Relaxed structures: LaAuSn

Films of LaAuSn with (11-20) faces were cut to different thicknesses. Each has the bulk's composition, and bare surfaces. The in-plane lattice was held at the bulk's, and all atoms relaxed.

LaAuSn (P63mc), relaxed in PBEsol:
{"group": "P6_3mc", "cell": {"a": 4.752, "c": 7.746}, "sites": [["Au", "2b", "1/3", "2/3", 0.195], ["La", "2a", 0, 0, 0.0018], ["Sn", "2b", "1/3", "2/3", 0.7789]]}

The (11-20) surface of LaAuSn (P63mc), 4.8 Å film, relaxed in PBEsol:
12
Lattice="7.7459 0 0 0 8.2304 0 0 0 15.376" pbc="T T F"
Sn 1.659 1.364 6.289
Sn 5.532 6.866 6.289
Au 6.241 1.358 6.71
La 0.034 4.119 6.695
La 3.907 4.112 6.695
Au 2.368 6.873 6.71
La 0.034 0.004 8.681
Au 2.368 2.758 8.666
Au 6.241 5.473 8.666
La 3.907 8.227 8.681
Sn 5.532 2.751 9.087
Sn 1.659 5.48 9.087

The (11-20) surface of LaAuSn (P63mc), 7.1 Å film, relaxed in PBEsol:
18
Lattice="7.7459 0 0 0 8.2304 0 0 0 17.7521" pbc="T T F"
Sn 1.414 1.423 6.299
Sn 5.287 6.807 6.299
La 4.012 3.644 6.63
La 0.139 4.586 6.63
Au 6.308 1.197 6.683
Au 2.435 7.034 6.683
La 3.946 0.363 8.876
Au 1.654 2.629 8.876
Sn 6.351 2.891 8.876
Sn 2.478 5.34 8.876
Au 5.527 5.602 8.876
La 0.073 7.868 8.876
Au 6.308 1.197 11.069
La 4.012 3.644 11.122
La 0.139 4.586 11.122
Au 2.435 7.034 11.069
Sn 1.414 1.423 11.453
Sn 5.287 6.807 11.453

The (11-20) surface of LaAuSn (P63mc), 9.5 Å film, relaxed in PBEsol:
24
Lattice="7.7459 0 0 0 8.2304 0 0 0 20.1281" pbc="T T F"
Sn 1.617 1.435 6.32
Sn 5.49 6.795 6.32
La 3.759 4.072 6.609
La 7.632 4.159 6.609
Au 6.509 1.147 6.674
Au 2.636 7.083 6.674
Sn 5.622 2.768 8.813
Sn 1.749 5.463 8.813
La 3.925 0.04 8.915
Au 2.182 2.667 8.876
Au 6.055 5.563 8.876
La 0.052 8.191 8.915
La 0.052 4.076 11.214
La 3.925 4.155 11.214
Sn 1.749 1.348 11.315
Au 6.055 1.448 11.252
Au 2.182 6.782 11.252
Sn 5.622 6.883 11.315
La 7.632 0.043 13.519
Au 2.636 2.968 13.455
Au 6.509 5.262 13.455
La 3.759 8.187 13.519
Sn 5.49 2.68 13.808
Sn 1.617 5.551 13.808
